HfTiZnIn (P4mm)

The starting structure is a calculated one from the Alexandria database (agm005188250).

Our DFT code relaxed the cell in r2SCAN, with our DFT code's soft PAW datasets, plane waves to 500 eV, Gaussian smearing of 0.1 eV. A copy was also relaxed with the hybrid HSE06 (our DFT code).

Computing times, on virtual CPUs of a shared AMD EPYC server
Method | k-points | One run
r2SCAN (our DFT code) | 13×13×5 | 54 s on 1 CPU
r2SCAN-L (VASP) | 13×13×5 | not given
TPSS (VASP) | 13×13×5 | not given
HISS (our DFT code) | 11×11×4 | 63 s on 4 CPUs
HSE06 (our DFT code) | 11×11×4 | 65 s on 4 CPUs
PBEsol+DMFT (w2dynamics) | 18×18×6 | not given
One run is the wall time to compute the 4-atom cell from scratch, at fixed geometry with those k-points, plus any analysis of its bands, orbitals and charges, which differs between methods. DMFT's k-points and times are for primitive cells, which can have fewer atoms, and one run covers its bands and all the iterations of its loop.

The plasma energy is the unscreened one, from the bands' slopes on the Fermi surface, which was sampled on a fine grid of its own, and not on the k-mesh. It is not the plasmon's energy, which is shifted by transitions between bands. Among metals that have been measured, Drude fits to optical data mostly come within 10% of such values for simple and noble metals. They are up to about 40% lower for transition metals and their compounds, and lower still for strongly correlated ones. The mean over directions is a root mean square, and can be far from the value in any one direction: here the values in the basal plane and along c differ by a factor of up to 1.5. Spin-orbit coupling can matter with Hf: in tests on metals with 5d elements, it lowered the plasma energy by 5% typically and 17% at most. The resistivity is only the part that phonons cause in a perfect, ordered crystal, by the Boltzmann equation with harmonic phonons and no thermal expansion. In tests, half of 74 compounds measured 1.1 to 2 times r2SCAN's value, or 1.2 to 2.1 times PBEsol's, in part from their defects. A quarter measured more, carbides often several times as much, and a few about a third less than was computed. Spin-orbit coupling is left out, and can matter with Hf: in tests with Ta, W, Re, Ir and Pt, leaving it out put the resistivity 4 to 36% low. The mean over directions is the inverse of the mean conductivity, and is near a polycrystal's value. HSE06 tends to make a metal's bands too wide and its moments too large, so a GGA is often nearer to measurement.

The crystal is tetragonal (P4mm). Its primitive cell in extended XYZ format, in Å:
4
Lattice="2.9831 0 0 0 2.9831 0 0 0 8.2334" pbc="T T T"
Ti 0 0 3.724
Zn 1.492 1.492 1.952
In 1.492 1.492 5.891
Hf 0 0 0.003

Formation energy (eV/atom): r2SCAN gives −0.208, HSE06 gives −0.147
Volume per atom (Å³): r2SCAN gives 18.32, HSE06 gives 18.52
Resistivity from phonons at 300 K (mean over directions), in μΩ cm: r2SCAN gives 49.1
Drude plasma energy (mean over directions), in eV: r2SCAN gives 3.64

It has no band gap in r2SCAN, and the states at the Fermi level are mainly Ti d and Hf d. It has none in HISS or HSE06 either. PBEsol in our DFT code disagrees on the resistivity from phonons at 300 K (mean over directions), giving 33.2 μΩ cm. Dynamical mean-field theory (PBEsol+DMFT in w2dynamics; U = 3.7 eV and J = 0.57 eV on Ti d) describes the paramagnet at 600 K. Such results depend on U and J. The paramagnet is a Fermi liquid. It has a mass enhancement of 1.3 and no large unscreened d moment.

At 0 K, r2SCAN finds no imaginary vibration in a supercell of 128 atoms.